Relaxed structures: Ti4Si3Ge

Hydrostatic pressure was applied to Ti4Si3Ge. The atoms and the lattice relaxed at each pressure.

Ti4Si3Ge (P2/m), at 5 GPa, relaxed in PBEsol (VASP):
{"group": "P2/m", "cell": {"a": 4.158, "b": 3.586, "c": 7.51, "beta": 90.47}, "sites": [["Ge", "1d", 0.5, 0, 0], ["Si", "1b", 0, 0.5, 0], ["Si", "1f", 0, 0.5, 0.5], ["Si", "1g", 0.5, 0, 0.5], ["Ti", "2m", 0.0003, 0, 0.7476], ["Ti", "2n", 0.4996, 0.5, 0.2559]]}

Ti4Si3Ge (P2/m), at 10 GPa, relaxed in PBEsol (VASP):
{"group": "P2/m", "cell": {"a": 4.076, "b": 3.564, "c": 7.472, "beta": 90.01}, "sites": [["Ge", "1g", 0.5, 0, 0.5], ["Si", "1b", 0, 0.5, 0], ["Si", "1d", 0.5, 0, 0], ["Si", "1f", 0, 0.5, 0.5], ["Ti", "2m", 0.0001, 0, 0.2478], ["Ti", "2n", 0.4999, 0.5, 0.7555]]}

Ti4Si3Ge (started in P2/m), at 15 GPa, relaxed in PBEsol (VASP):
{"group": "Pmmm", "cell": {"a": 3.539, "b": 4.019, "c": 7.43}, "sites": [["Ge", "1c", 0, 0, 0.5], ["Si", "1a", 0, 0, 0], ["Si", "1f", 0.5, 0.5, 0], ["Si", "1h", 0.5, 0.5, 0.5], ["Ti", "2r", 0, 0.5, 0.2479], ["Ti", "2s", 0.5, 0, 0.2447]]}
